Relaxed structures: WMoN2

Films of WMoN2 with (100) faces were cut to different thicknesses. Each has the bulk's composition, and bare surfaces. Indices refer to the conventional cell of the ordered crystal (Pmm2). On the hexagonal axes of the simpler crystal in which Mo and W aren't told apart, (100) is of the type {11-20}. The in-plane lattice was held at the bulk's, and all atoms relaxed.

The (100) surface of WMoN2 (Pmm2), 4.3 Å film, relaxed in PBEsol:
12
Lattice="2.8488 0 0 0 9.8567 0 0 0 15.844" pbc="T T F"
N 0 0.881 6.59
N 0 5.791 6.576
Mo 1.424 2.349 6.663
W 1.424 7.284 6.651
Mo 1.424 0.053 7.922
N 0 3.379 7.922
W 1.424 4.963 7.922
N 0 8.278 7.922
Mo 1.424 2.349 9.181
W 1.424 7.284 9.193
N 0 0.881 9.254
N 0 5.791 9.268

The (100) surface of WMoN2 (Pmm2), 7.1 Å film, relaxed in PBEsol:
20
Lattice="2.8488 0 0 0 9.8567 0 0 0 18.688" pbc="T T F"
N 0 0.845 6.564
N 0 5.792 6.576
Mo 1.424 2.322 6.657
W 1.424 7.3 6.653
Mo 1.424 0.04 7.871
N 0 3.342 7.893
W 1.424 4.94 7.873
N 0 8.236 7.928
N 0 0.833 9.344
Mo 1.424 2.528 9.344
N 0 5.741 9.344
W 1.424 7.402 9.344
Mo 1.424 0.04 10.817
N 0 3.342 10.795
W 1.424 4.94 10.815
N 0 8.236 10.76
Mo 1.424 2.322 12.031
W 1.424 7.3 12.035
N 0 0.845 12.124
N 0 5.792 12.112

The (100) surface of WMoN2 (Pmm2), 10.0 Å film, relaxed in PBEsol:
28
Lattice="2.8488 0 0 0 9.8567 0 0 0 21.532" pbc="T T F"
N 0 0.836 6.576
N 0 5.774 6.563
Mo 1.424 2.331 6.675
W 1.424 7.29 6.676
Mo 1.424 0.052 7.888
N 0 3.358 7.872
W 1.424 4.95 7.856
N 0 8.248 7.924
Mo 1.424 2.473 9.305
W 1.424 7.391 9.329
N 0 0.831 9.358
N 0 5.738 9.351
Mo 1.424 0.023 10.766
N 0 3.311 10.766
W 1.424 4.924 10.766
N 0 8.19 10.766
N 0 0.831 12.174
Mo 1.424 2.473 12.227
N 0 5.738 12.181
W 1.424 7.391 12.203
Mo 1.424 0.052 13.644
N 0 8.248 13.608
N 0 3.358 13.66
W 1.424 4.95 13.676
Mo 1.424 2.331 14.857
W 1.424 7.29 14.856
N 0 0.836 14.956
N 0 5.774 14.969

The (100) surface of WMoN2 (Pmm2), 12.8 Å film, relaxed in PBEsol:
36
Lattice="2.8488 0 0 0 9.8567 0 0 0 24.3761" pbc="T T F"
N 0 0.841 6.572
N 0 5.782 6.563
Mo 1.424 2.331 6.66
W 1.424 7.297 6.672
W 1.424 4.943 7.846
Mo 1.424 0.052 7.873
N 0 3.348 7.862
N 0 8.246 7.921
Mo 1.424 2.497 9.321
N 0 5.739 9.346
W 1.424 7.397 9.341
N 0 0.84 9.361
Mo 1.424 0.018 10.763
N 0 3.306 10.757
W 1.424 4.913 10.751
N 0 8.178 10.764
N 0 0.817 12.188
Mo 1.424 2.454 12.188
N 0 5.733 12.188
W 1.424 7.387 12.188
Mo 1.424 0.018 13.613
N 0 3.306 13.619
W 1.424 4.913 13.625
N 0 8.178 13.612
N 0 0.84 15.015
N 0 5.739 15.03
W 1.424 7.397 15.035
Mo 1.424 2.497 15.055
Mo 1.424 0.052 16.503
N 0 3.348 16.514
W 1.424 4.943 16.531
N 0 8.246 16.455
Mo 1.424 2.331 17.716
W 1.424 7.297 17.704
N 0 0.841 17.804
N 0 5.782 17.813
